Crystal record: GdNdRh2Cd2 (Pnma)

The starting structure is that of NdRhZn (Pnma), with the Nd on one of its sites replaced by Gd, and Zn replaced by Cd.

VASP relaxed the atoms and the lattice in PBE+U, with PBE PAW potentials (Rh_pv, Cd, Nd_3, Gd), a 520 eV cutoff, Gaussian smearing of 0.1 eV, U = 6 eV on Gd f and 4×7×2 k-points along the computed cell's own vectors. The spins are collinear and spin–orbit coupling is left out, so no moment has an orbital part. An atom's moment is the part within a sphere round it, so the atoms' moments needn't add up to the cell's. In a test, a search of spin orders like the one below ended with antiparallel spins for three in four known antiferromagnets, and with parallel ones for seven in eight ferromagnets.

Computing times, on virtual CPUs of a shared Intel Xeon server
Method | k-points | Work | Runs | Total CPU time
PBE+U (VASP) | 4×7×2 | 1 cell of 24 atoms, relaxed | 6 | 34 h
A total includes any relaxation, mostly from another method's geometry, and further runs for band edges, spin states, other properties or references, whose cells and meshes can differ.

The 4f electrons of Nd are frozen in the core, as in Nd³⁺, so no computed moment includes theirs. By Hund's rules the free ion has 3.27 μB, from spin and orbit together, and a crystal's field can lower that. The PBE+U formation energy is against the pure elements, each relaxed by the same method, and has no fitted corrections. In a test on known compounds, such values lay typically 0.05 eV per atom from measured enthalpies, and over 0.18 in one case of ten. It doesn't show whether the crystal is stable against other compounds.

The crystal is orthorhombic (Pnma). Its 24-atom cell in POSCAR format:
GdNdRh2Cd2
1.0
7.5585 0 0
0 4.0795 0
0 0 17.2224
Rh Cd Nd Gd
8 8 4 4
Direct
0.2405 0.75 0.9412
0.7414 0.25 0.8099
0.7586 0.75 0.3099
0.2586 0.75 0.1901
0.7595 0.25 0.0588
0.2414 0.25 0.6901
0.7405 0.75 0.5588
0.2595 0.25 0.4412
0.5035 0.75 0.0649
0.1157 0.25 0.8453
0.8843 0.75 0.1547
0.9965 0.25 0.5649
0.0035 0.75 0.4351
0.4965 0.25 0.9351
0.6157 0.25 0.6547
0.3843 0.75 0.3453
0.6614 0.25 0.4372
0.1614 0.25 0.0628
0.8386 0.75 0.9372
0.3386 0.75 0.5628
0.4429 0.75 0.7857
0.9429 0.75 0.7143
0.5571 0.25 0.2143
0.0571 0.25 0.2857

Spin moments in μB, without the 4f electrons of Nd, in the same order of atoms:
PBE+U: −0.02 −0.07 0.07 0.07 0.02 −0.07 −0.02 0.02 0.00 0.00 0.00 0.00 0.00 0.00 0.00 0.00 −0.01 −0.01 0.01 0.01 6.93 6.93 −6.93 −6.93

Property | Method and value
Net spin moment of the 24-atom cell, without the 4f electrons of Nd | PBE+U gives 0.00 μB
Formation energy | PBE+U gives −0.554 eV/atom
Volume | PBE+U gives 22.13 Å³ per atom

In PBE+U the state given has antiparallel spins that cancel, and no gap or one of under 0.1 eV. Its spins started with sizes of 7 μB on Gd. The crystal was first relaxed from a start with parallel spins, and two other patterns of signs were then tried at that geometry. The lower lay 1 meV per atom of Gd below the first state, so it was relaxed in its turn and is the one given. The first had parallel spins, with a net moment of 28.75 μB for this cell. So small a difference leaves the true order open. The relaxation kept the symmetry of the atoms and their starting spins. Any distortions of under 0.02 Å were then averaged out.